Relaxed structures: HfZr2O

One point defect at a time was put into HfZr2O: O vacancy; Hf vacancy; Zr interstitial. The perfect cell has 32 atoms. Its lattice was held, and the atoms relaxed.

HfZr2O (Pnna), relaxed in r2SCAN:
{"group": "Pnna", "cell": {"a": 5.653, "b": 5.165, "c": 9.752}, "sites": [["Hf", "4d", 0.0967, 0.25, 0.25], ["O", "4c", 0.25, 0, 0.0828], ["Zr", "8e", 0.0799, 0.2446, 0.583]]}

HfZr2O (Pnna), relaxed in PBEsol:
{"group": "Pnna", "cell": {"a": 5.599, "b": 5.123, "c": 9.659}, "sites": [["Hf", "4d", 0.0948, 0.25, 0.25], ["O", "4c", 0.25, 0, 0.0838], ["Zr", "8e", 0.0804, 0.2462, 0.5826]]}

HfZr2O (Pnna), relaxed in r2SCAN+D3(BJ):
{"group": "Pnna", "cell": {"a": 5.628, "b": 5.144, "c": 9.71}, "sites": [["Hf", "4d", 0.0962, 0.25, 0.25], ["O", "4c", 0.25, 0, 0.0827], ["Zr", "8e", 0.0802, 0.2443, 0.5832]]}

A neutral O vacancy in HfZr2O (Pnna), 32-atom cell, relaxed in r2SCAN:
{"group": "C2", "cell": {"a": 10.33, "b": 19.504, "c": 7.657, "beta": 132.42}, "sites": [["Hf", "4c", 0.0438, 0.4995, 0.3397], ["Hf", "4c", 0.0479, 0.0004, 0.3482], ["Hf", "4c", 0.2024, 0.7504, 0.1533], ["Hf", "4c", 0.2027, 0.25, 0.1548], ["O", "2a", 0, 0.1666, 0], ["O", "2a", 0, 0.667, 0], ["O", "2b", 0, 0.9167, 0.5], ["O", "4c", 0.2486, 0.0833, 0.4981], ["O", "4c", 0.2494, 0.8333, 0.9996], ["Zr", "4c", 0.0371, 0.167, 0.33], ["Zr", "4c", 0.0371, 0.6659, 0.3294], ["Zr", "4c", 0.0415, 0.333, 0.3292], ["Zr", "4c", 0.0426, 0.8335, 0.3325], ["Zr", "4c", 0.2044, 0.9171, 0.1657], ["Zr", "4c", 0.2084, 0.4161, 0.1683], ["Zr", "4c", 0.2125, 0.0832, 0.1703], ["Zr", "4c", 0.2127, 0.5836, 0.1704]]}

A neutral O vacancy in HfZr2O (Pnna), 32-atom cell, relaxed in PBEsol:
{"group": "C2", "cell": {"a": 10.246, "b": 19.318, "c": 7.589, "beta": 132.46}, "sites": [["Hf", "4c", 0.0425, 0.4991, 0.3382], ["Hf", "4c", 0.0473, 0.0005, 0.3467], ["Hf", "4c", 0.2034, 0.2502, 0.1563], ["Hf", "4c", 0.2035, 0.7504, 0.1558], ["O", "2a", 0, 0.1672, 0], ["O", "2a", 0, 0.6674, 0], ["O", "2b", 0, 0.9171, 0.5], ["O", "4c", 0.2491, 0.0829, 0.4984], ["O", "4c", 0.2499, 0.3331, 0.9989], ["Zr", "4c", 0.0379, 0.6656, 0.3297], ["Zr", "4c", 0.0383, 0.167, 0.3309], ["Zr", "4c", 0.0414, 0.8337, 0.3325], ["Zr", "4c", 0.0418, 0.3334, 0.3312], ["Zr", "4c", 0.2042, 0.917, 0.1656], ["Zr", "4c", 0.2087, 0.4159, 0.1675], ["Zr", "4c", 0.2112, 0.0834, 0.1696], ["Zr", "4c", 0.2116, 0.5837, 0.17]]}

A neutral O vacancy in HfZr2O (Pnna), 32-atom cell, relaxed in r2SCAN+D3(BJ):
{"group": "C2", "cell": {"a": 10.288, "b": 19.419, "c": 7.624, "beta": 132.43}, "sites": [["Hf", "4c", 0.0436, 0.4994, 0.3396], ["Hf", "4c", 0.0477, 0.0004, 0.3477], ["Hf", "4c", 0.2026, 0.7504, 0.1539], ["Hf", "4c", 0.2028, 0.2501, 0.1552], ["O", "2a", 0, 0.1666, 0], ["O", "2a", 0, 0.6669, 0], ["O", "2b", 0, 0.9167, 0.5], ["O", "4c", 0.2487, 0.0834, 0.4981], ["O", "4c", 0.2494, 0.8333, 0.9996], ["Zr", "4c", 0.037, 0.666, 0.3297], ["Zr", "4c", 0.0371, 0.1671, 0.3304], ["Zr", "4c", 0.0418, 0.333, 0.3299], ["Zr", "4c", 0.043, 0.8334, 0.3328], ["Zr", "4c", 0.2043, 0.9171, 0.1657], ["Zr", "4c", 0.208, 0.4162, 0.1679], ["Zr", "4c", 0.2125, 0.0831, 0.1699], ["Zr", "4c", 0.2127, 0.5834, 0.1701]]}

A neutral Hf vacancy in HfZr2O (Pnna), 32-atom cell, relaxed in r2SCAN:
{"group": "C2", "cell": {"a": 10.33, "b": 11.305, "c": 11.035, "beta": 117.91}, "sites": [["Hf", "2a", 0, 0.2028, 0], ["Hf", "2a", 0, 0.7031, 0], ["Hf", "2b", 0, 0.7973, 0.5], ["Hf", "4c", 0.247, 0.4485, 0.4987], ["Hf", "4c", 0.2487, 0.0483, 0.9983], ["O", "4c", 0.0397, 0.8753, 0.3307], ["O", "4c", 0.0412, 0.1261, 0.8306], ["O", "4c", 0.0417, 0.624, 0.8329], ["O", "4c", 0.0477, 0.3811, 0.3265], ["Zr", "4c", 0.0851, 0.0365, 0.6633], ["Zr", "4c", 0.0855, 0.5378, 0.6683], ["Zr", "4c", 0.0875, 0.4609, 0.1646], ["Zr", "4c", 0.0885, 0.9613, 0.1701], ["Zr", "4c", 0.1646, 0.2905, 0.8233], ["Zr", "4c", 0.1649, 0.7094, 0.3321], ["Zr", "4c", 0.1681, 0.2098, 0.3357], ["Zr", "4c", 0.1695, 0.7902, 0.8337]]}

A neutral Hf vacancy in HfZr2O (Pnna), 32-atom cell, relaxed in PBEsol:
{"group": "C2", "cell": {"a": 10.246, "b": 11.197, "c": 10.934, "beta": 117.94}, "sites": [["Hf", "2a", 0, 0.2039, 0], ["Hf", "2a", 0, 0.7043, 0], ["Hf", "2b", 0, 0.7963, 0.5], ["Hf", "4c", 0.2472, 0.4496, 0.4991], ["Hf", "4c", 0.2488, 0.0472, 0.9982], ["O", "4c", 0.0404, 0.8755, 0.3318], ["O", "4c", 0.042, 0.1258, 0.8318], ["O", "4c", 0.0426, 0.6239, 0.8342], ["O", "4c", 0.0476, 0.3802, 0.3294], ["Zr", "4c", 0.0844, 0.0367, 0.6637], ["Zr", "4c", 0.0848, 0.5381, 0.6684], ["Zr", "4c", 0.0865, 0.4608, 0.1649], ["Zr", "4c", 0.0875, 0.9614, 0.17], ["Zr", "4c", 0.163, 0.2906, 0.8227], ["Zr", "4c", 0.163, 0.7093, 0.3314], ["Zr", "4c", 0.1661, 0.2096, 0.3359], ["Zr", "4c", 0.1687, 0.7903, 0.8333]]}

A neutral Hf vacancy in HfZr2O (Pnna), 32-atom cell, relaxed in r2SCAN+D3(BJ):
{"group": "C2", "cell": {"a": 10.288, "b": 11.255, "c": 10.988, "beta": 117.91}, "sites": [["Hf", "2a", 0, 0.2031, 0], ["Hf", "2a", 0, 0.7034, 0], ["Hf", "2b", 0, 0.7971, 0.5], ["Hf", "4c", 0.247, 0.4487, 0.499], ["Hf", "4c", 0.2488, 0.048, 0.9983], ["O", "4c", 0.0396, 0.8753, 0.3306], ["O", "4c", 0.0412, 0.1261, 0.8305], ["O", "4c", 0.0416, 0.6241, 0.8328], ["O", "4c", 0.0475, 0.3808, 0.327], ["Zr", "4c", 0.0851, 0.0368, 0.6629], ["Zr", "4c", 0.0857, 0.5379, 0.6679], ["Zr", "4c", 0.0875, 0.4608, 0.1645], ["Zr", "4c", 0.0885, 0.9612, 0.1698], ["Zr", "4c", 0.1648, 0.2905, 0.8231], ["Zr", "4c", 0.1656, 0.7093, 0.3325], ["Zr", "4c", 0.1683, 0.2096, 0.3362], ["Zr", "4c", 0.1699, 0.7903, 0.8339]]}

A neutral Zr interstitial in HfZr2O (Pnna), 32-atom cell, relaxed in r2SCAN:
33
Lattice="-5.6526 5.1648 0 5.6526 5.1648 0 0 -5.1648 -9.7518" pbc="T T T"
Zr 2.335 -1.293 -8.973
O -1.451 0.028 -8.962
Zr 0.415 -3.799 -8.945
Zr -3.279 -1.298 -8.885
O 4.201 0.036 -8.855
Zr 0.435 1.286 -8.885
Hf -0.569 -1.314 -7.402
Hf -2.297 1.291 -7.314
Hf 3.345 1.291 -7.314
Hf -0.569 3.896 -7.225
O 4.201 2.546 -5.773
Zr 0.435 1.296 -5.743
O -1.451 2.554 -5.665
Zr -3.279 3.881 -5.743
Zr 2.335 3.876 -5.655
Zr 0.415 6.382 -5.683
Zr -0.274 -1.246 -4.493
Zr -2.431 1.26 -4.063
Zr 3.193 1.294 -4.061
O -4.231 2.549 -4.092
O 1.252 2.545 -4.091
Zr -0.611 3.92 -4.063
Hf 0.396 6.533 -2.451
Hf 0.396 1.215 -2.425
Hf -3.442 3.874 -2.438
Hf 1.751 3.874 -2.438
Zr 4.174 3.874 -2.438
Zr -0.611 3.827 -0.813
O -4.231 5.198 -0.784
O 1.252 5.202 -0.785
Zr -2.431 6.487 -0.813
Zr 3.193 6.453 -0.815
Zr -0.274 8.993 -0.383

A neutral Zr interstitial in HfZr2O (Pnna), 32-atom cell, relaxed in PBEsol:
33
Lattice="-5.5987 5.1231 0 5.5987 5.1231 0 0 -5.1231 -9.6591" pbc="T T T"
Zr 0.413 -3.771 -8.862
Zr 2.313 -1.269 -8.906
O -1.44 0.04 -8.869
Zr -3.246 -1.278 -8.8
O 4.161 0.043 -8.766
Zr 0.429 1.271 -8.803
Hf -0.553 -1.304 -7.338
Hf -2.286 1.281 -7.244
Hf 3.297 1.281 -7.244
Hf -0.553 3.865 -7.151
Zr 0.429 1.29 -5.685
O 4.161 2.519 -5.723
Zr -3.246 3.84 -5.688
O -1.44 2.522 -5.62
Zr 2.313 3.83 -5.583
Zr 0.413 6.333 -5.627
Zr -0.257 -1.247 -4.466
Zr -2.403 1.243 -4.029
Zr 3.164 1.292 -4.026
O -4.182 2.517 -4.046
O 1.236 2.511 -4.045
Zr -0.614 3.875 -4.031
Hf 0.383 1.199 -2.403
Hf -3.4 3.842 -2.415
Hf 1.715 3.842 -2.415
Zr 4.135 3.842 -2.415
Hf 0.383 6.485 -2.427
Zr -0.614 3.81 -0.799
O -4.182 5.168 -0.784
O 1.236 5.173 -0.784
Zr -2.403 6.441 -0.8
Zr 3.164 6.393 -0.804
Zr -0.257 8.932 -0.364

A neutral Zr interstitial in HfZr2O (Pnna), 32-atom cell, relaxed in r2SCAN+D3(BJ):
33
Lattice="-5.6277 5.144 0 5.6277 5.144 0 0 -5.144 -9.7097" pbc="T T T"
Zr 0.415 -3.784 -8.905
Zr 2.323 -1.291 -8.934
O -1.444 0.028 -8.925
Zr -3.267 -1.295 -8.843
O 4.181 0.036 -8.818
Zr 0.435 1.284 -8.843
Hf -0.564 -1.309 -7.371
Hf -2.29 1.286 -7.282
Hf 3.326 1.286 -7.282
Hf -0.564 3.881 -7.193
Zr 0.435 1.288 -5.722
O 4.181 2.536 -5.747
Zr -3.267 3.867 -5.721
Zr 0.415 6.356 -5.659
O -1.444 2.544 -5.64
Zr 2.323 3.863 -5.63
Zr -0.274 -1.234 -4.474
O -4.212 2.539 -4.074
O 1.247 2.534 -4.075
Zr -2.417 1.253 -4.042
Zr 3.18 1.287 -4.044
Zr -0.611 3.907 -4.042
Hf 0.394 1.21 -2.416
Hf -3.427 3.858 -2.427
Hf 1.744 3.858 -2.427
Zr 4.155 3.858 -2.427
Hf 0.394 6.506 -2.439
Zr -0.611 3.809 -0.813
O -4.212 5.177 -0.781
O 1.247 5.182 -0.779
Zr 3.18 6.429 -0.811
Zr -2.417 6.463 -0.812
Zr -0.274 8.95 -0.381
